Relaxed structures: TaNbP2

One point defect at a time was put into TaNbP2: Nb vacancy; Nb-on-Ta antisite; P interstitial. The perfect cell has 32 atoms. Its lattice was held, and the atoms relaxed.

TaNbP2 (Imm2), relaxed in r2SCAN:
{"group": "Imm2", "cell": {"a": 3.324, "b": 6.643, "c": 5.76}, "sites": [["Nb", "2b", 0, 0.5, 0.9989], ["P", "4d", 0, 0.251, 0.3333], ["Ta", "2a", 0, 0, 0.0012]]}

TaNbP2 (Imm2), relaxed in PBEsol:
{"group": "Imm2", "cell": {"a": 3.286, "b": 6.641, "c": 5.693}, "sites": [["Nb", "2b", 0, 0.5, 0.0009], ["P", "4d", 0, 0.2507, 0.6667], ["Ta", "2a", 0, 0, 0.9991]]}

A neutral Nb vacancy in TaNbP2 (Imm2), 32-atom cell, relaxed in r2SCAN:
{"group": "Fmm2", "cell": {"a": 13.285, "b": 13.296, "c": 11.521}, "sites": [["Nb", "4a", 0, 0, 0.2505], ["Nb", "8c", 0, 0.2492, 0.7537], ["Nb", "16e", 0.2498, 0.1249, 0], ["P", "8d", 0.1228, 0, 0.0826], ["P", "8d", 0.1269, 0, 0.5821], ["P", "16e", 0.1223, 0.249, 0.5846], ["P", "16e", 0.1261, 0.1243, 0.3325], ["P", "16e", 0.1286, 0.1245, 0.834], ["Ta", "8b", 0.25, 0.25, 0.2515], ["Ta", "8c", 0, 0.1238, 0.4968], ["Ta", "8c", 0, 0.1265, 0.9993], ["Ta", "8d", 0.2471, 0, 0.748]]}

A neutral Nb vacancy in TaNbP2 (Imm2), 32-atom cell, relaxed in PBEsol:
{"group": "Fmm2", "cell": {"a": 13.143, "b": 13.282, "c": 11.386}, "sites": [["Nb", "4a", 0, 0, 0.2493], ["Nb", "8d", 0.2492, 0, 0.7474], ["Nb", "16e", 0.1243, 0.2497, 0.5002], ["P", "8c", 0, 0.1228, 0.4175], ["P", "8c", 0, 0.1265, 0.9154], ["P", "16e", 0.1231, 0.1274, 0.6673], ["P", "16e", 0.1247, 0.1256, 0.1669], ["P", "16e", 0.2492, 0.123, 0.9159], ["Ta", "8b", 0.25, 0.25, 0.2487], ["Ta", "8c", 0, 0.2492, 0.7514], ["Ta", "8d", 0.1237, 0, 0.0018], ["Ta", "8d", 0.1266, 0, 0.5011]]}

A neutral Nb-on-Ta antisite in TaNbP2 (Imm2), 32-atom cell, relaxed in r2SCAN:
{"group": "Fmm2", "cell": {"a": 13.285, "b": 13.296, "c": 11.521}, "sites": [["Nb", "4a", 0, 0, 0.9994], ["Nb", "8b", 0.25, 0.25, 0.0005], ["Nb", "8c", 0, 0.1249, 0.7503], ["Nb", "8c", 0, 0.1252, 0.2506], ["Nb", "8d", 0.25, 0, 0.0005], ["P", "8d", 0.1255, 0, 0.3333], ["P", "8d", 0.1257, 0, 0.8331], ["P", "16e", 0.1246, 0.125, 0.5833], ["P", "16e", 0.1246, 0.1252, 0.0835], ["P", "16e", 0.1254, 0.2499, 0.8334], ["Ta", "4a", 0, 0, 0.4994], ["Ta", "8c", 0, 0.2499, 0.4996], ["Ta", "16e", 0.25, 0.125, 0.2495]]}

A neutral Nb-on-Ta antisite in TaNbP2 (Imm2), 32-atom cell, relaxed in PBEsol:
{"group": "Fmm2", "cell": {"a": 13.143, "b": 13.282, "c": 11.386}, "sites": [["Nb", "4a", 0, 0, 0.0005], ["Nb", "8b", 0.25, 0.25, 0.4996], ["Nb", "8c", 0, 0.25, 0.9996], ["Nb", "8d", 0.1249, 0, 0.2498], ["Nb", "8d", 0.1252, 0, 0.7495], ["P", "8c", 0, 0.1253, 0.6667], ["P", "8c", 0, 0.1254, 0.1667], ["P", "16e", 0.125, 0.1247, 0.4167], ["P", "16e", 0.1251, 0.1247, 0.9166], ["P", "16e", 0.2499, 0.1253, 0.1666], ["Ta", "4a", 0, 0, 0.5005], ["Ta", "8d", 0.2499, 0, 0.5003], ["Ta", "16e", 0.125, 0.25, 0.7504]]}

A neutral P interstitial in TaNbP2 (Imm2), 32-atom cell, relaxed in r2SCAN:
33
Lattice="-6.6481 0 5.7603 -6.6481 0 -5.7603 0 -6.6426 -5.7603" pbc="T T T"
P -6.63 -4.949 -7.663
Ta -6.648 -6.63 -5.765
Ta -3.324 -6.63 -5.765
Nb -6.649 -3.282 -5.758
Ta -9.964 -6.591 -5.746
Nb -9.967 -3.328 -5.746
P -8.301 -4.964 -4.801
P -4.986 -4.961 -4.831
P -1.672 -4.964 -4.801
P -8.311 -1.627 -4.827
P -4.986 -1.638 -4.798
P -11.634 -4.968 -4.526
Nb -4.986 -6.578 -2.898
Ta -8.369 -3.258 -2.913
Ta -4.986 -3.328 -2.909
Ta -1.603 -3.258 -2.913
Nb -8.249 -0.012 -2.908
Ta -11.634 -3.243 -2.831
Nb -4.986 -0.025 -2.824
P -6.887 -4.96 -2.052
P -3.085 -4.96 -2.052
P -9.99 -4.949 -1.903
P -6.652 -1.668 -1.909
P -3.32 -1.668 -1.909
P -9.967 -1.617 -1.907
P -4.986 -4.943 -0.96
Ta -6.657 -6.591 0.014
Nb -9.971 -3.282 0.003
Nb -6.653 -3.328 0.014
P -8.309 -1.627 0.933
P -4.986 -1.618 0.965
Nb -8.371 -0.012 2.852
P -6.653 -1.617 3.853

A neutral P interstitial in TaNbP2 (Imm2), 32-atom cell, relaxed in PBEsol:
33
Lattice="-6.5716 0 5.6929 -6.5716 0 -5.6929 0 -6.641 -5.6929" pbc="T T T"
P -6.554 -4.95 -7.575
Ta -9.851 -6.589 -5.679
Ta -6.572 -6.627 -5.698
Ta -3.286 -6.627 -5.698
Nb -9.855 -3.327 -5.68
Nb -6.573 -3.283 -5.692
P -4.929 -4.958 -4.778
P -8.216 -1.629 -4.776
P -8.201 -4.96 -4.743
P -1.656 -4.96 -4.743
P -4.929 -1.639 -4.741
P -11.5 -4.965 -4.457
Nb -4.929 -6.577 -2.863
Ta -8.277 -3.252 -2.88
Ta -4.929 -3.327 -2.873
Ta -1.58 -3.252 -2.88
Nb -8.15 -0.017 -2.876
Ta -11.5 -3.236 -2.792
Nb -4.929 -0.031 -2.788
P -6.82 -4.96 -2.036
P -3.037 -4.96 -2.036
P -9.875 -4.95 -1.882
P -6.576 -1.671 -1.884
P -3.282 -1.671 -1.884
P -9.852 -1.609 -1.883
P -4.929 -4.943 -0.949
Ta -6.578 -6.589 0.014
Nb -9.856 -3.283 0.001
Nb -6.574 -3.327 0.013
P -8.213 -1.629 0.917
P -4.929 -1.621 0.954
Nb -8.279 -0.017 2.817
P -6.577 -1.609 3.81
